Crystal record: ZrNbAl6 (C2/m)

This crystal was modelled from TiNbAl6 (C2/m; itself made from TiAl3 by substitution) by replacing Ti by Zr.

How was it computed?
Our DFT code relaxed the cell in r2SCAN, with our DFT code's soft PAW datasets, plane waves to 500 eV, Gaussian smearing of 0.1 eV. A copy was also relaxed with PBEsol (our DFT code).

Computing times, on virtual CPUs of a shared AMD EPYC server
Method | k-points | One run
r2SCAN (our DFT code) | 10×10×5 | 77 s on 1 CPU
PBEsol (our DFT code) | 10×10×5 | 42 s on 1 CPU
LAK (VASP) | 10×10×5 | not given
TM (VASP) | 10×10×5 | not given
HSE06 (our DFT code) | 8×8×4 | 45 s on 4 CPUs
HISS (our DFT code) | 8×8×4 | 44 s on 4 CPUs
One run is the wall time to compute the 8-atom cell from scratch, at fixed geometry with those k-points, plus any analysis of its bands, orbitals and charges, which differs between methods.

The resistivity is only the part that phonons cause in a perfect, ordered crystal, by the Boltzmann equation with harmonic phonons and no thermal expansion. In tests, half of 74 compounds measured 1.1 to 2 times r2SCAN's value, or 1.2 to 2.1 times PBEsol's, in part from their defects. A quarter measured more, carbides often several times as much, and a few about a third less than was computed. The mean over directions is the inverse of the mean conductivity, and is near a polycrystal's value.

Where are the atoms?
data_ZrNbAl6
_symmetry_space_group_name_H-M 'C2/m'
_symmetry_Int_Tables_number 12
_cell_length_a 9.613
_cell_length_b 3.881
_cell_length_c 7.775
_cell_angle_alpha 90
_cell_angle_beta 113.85
_cell_angle_gamma 90
loop_
_atom_site_label
_atom_site_fract_x
_atom_site_fract_y
_atom_site_fract_z
Al1 0.5021 0 0.2447
Al2 0.2489 0 0.3706
Al3 0.7486 0 0.1216
Zr1 0 0 0.5
Nb1 0 0 0

What does the calculation predict?
Method | Formation energy (eV/atom) | Volume per atom (Å³) | Resistivity from phonons at 300 K (mean over directions), in μΩ cm | Bulk modulus (GPa)
r2SCAN | −0.486 | 16.58 | 18.2 | n/a
PBEsol | −0.450 | 16.44 | 18.5 | 120

It has no band gap in r2SCAN, and the states at the Fermi level are mainly Zr d, Nb d and Al p. It has none in HSE06 or HISS either.

What is known of its stability?
At 0 K, r2SCAN finds no imaginary vibration in a supercell of 256 atoms.